Relaxed structures: BaEuCu2Se2F2

Biaxial strain was applied to BaEuCu2Se2F2 in the (001) plane. Positive strain is tensile. Indices refer to the conventional cell of the ordered crystal (P4mm). The atoms and the rest of the lattice relaxed, so that the only stress is the imposed one.

BaEuCu2Se2F2 (P4mm), spin-polarized, relaxed in PBEsol (VASP):
{"group": "P4mm", "cell": {"a": 4.064, "c": 8.837}, "sites": [["Ba", "1a", 0, 0, 0.3326], ["Cu", "2c", 0, 0.5, 0.9887], ["Eu", "1b", 0.5, 0.5, 0.6756], ["F", "2c", 0, 0.5, 0.5171], ["Se", "1a", 0, 0, 0.8268], ["Se", "1b", 0.5, 0.5, 0.1532]]}

BaEuCu2Se2F2 (P4mm), -2% biaxial strain in the (001) plane, spin-polarized, relaxed in PBEsol (VASP):
{"group": "P4mm", "cell": {"a": 3.983, "c": 9.053}, "sites": [["Ba", "1a", 0, 0, 0.333], ["Cu", "2c", 0, 0.5, 0.9891], ["Eu", "1b", 0.5, 0.5, 0.6757], ["F", "2c", 0, 0.5, 0.5172], ["Se", "1a", 0, 0, 0.8258], ["Se", "1b", 0.5, 0.5, 0.153]]}

BaEuCu2Se2F2 (P4mm), -1% biaxial strain in the (001) plane, spin-polarized, relaxed in PBEsol (VASP):
{"group": "P4mm", "cell": {"a": 4.023, "c": 8.946}, "sites": [["Ba", "1a", 0, 0, 0.3328], ["Cu", "2c", 0, 0.5, 0.9889], ["Eu", "1b", 0.5, 0.5, 0.6757], ["F", "2c", 0, 0.5, 0.5171], ["Se", "1a", 0, 0, 0.8263], ["Se", "1b", 0.5, 0.5, 0.1531]]}

BaEuCu2Se2F2 (P4mm), +1% biaxial strain in the (001) plane, spin-polarized, relaxed in PBEsol (VASP):
{"group": "P4mm", "cell": {"a": 4.104, "c": 8.728}, "sites": [["Ba", "1a", 0, 0, 0.3324], ["Cu", "2c", 0, 0.5, 0.9885], ["Eu", "1b", 0.5, 0.5, 0.6755], ["F", "2c", 0, 0.5, 0.5172], ["Se", "1a", 0, 0, 0.8275], ["Se", "1b", 0.5, 0.5, 0.1533]]}

BaEuCu2Se2F2 (P4mm), +2% biaxial strain in the (001) plane, spin-polarized, relaxed in PBEsol (VASP):
{"group": "P4mm", "cell": {"a": 4.145, "c": 8.619}, "sites": [["Ba", "1a", 0, 0, 0.3323], ["Cu", "2c", 0, 0.5, 0.9882], ["Eu", "1b", 0.5, 0.5, 0.6752], ["F", "2c", 0, 0.5, 0.5172], ["Se", "1a", 0, 0, 0.8282], ["Se", "1b", 0.5, 0.5, 0.1534]]}

BaEuCu2Se2F2 (P4mm), +2% biaxial strain in the (001) plane, other dimensions held, spin-polarized, relaxed in PBEsol (VASP):
{"group": "P4mm", "cell": {"a": 4.145, "c": 8.837}, "sites": [["Ba", "1a", 0, 0, 0.3337], ["Cu", "2c", 0, 0.5, 0.9884], ["Eu", "1b", 0.5, 0.5, 0.6738], ["F", "2c", 0, 0.5, 0.517], ["Se", "1a", 0, 0, 0.8299], ["Se", "1b", 0.5, 0.5, 0.1518]]}
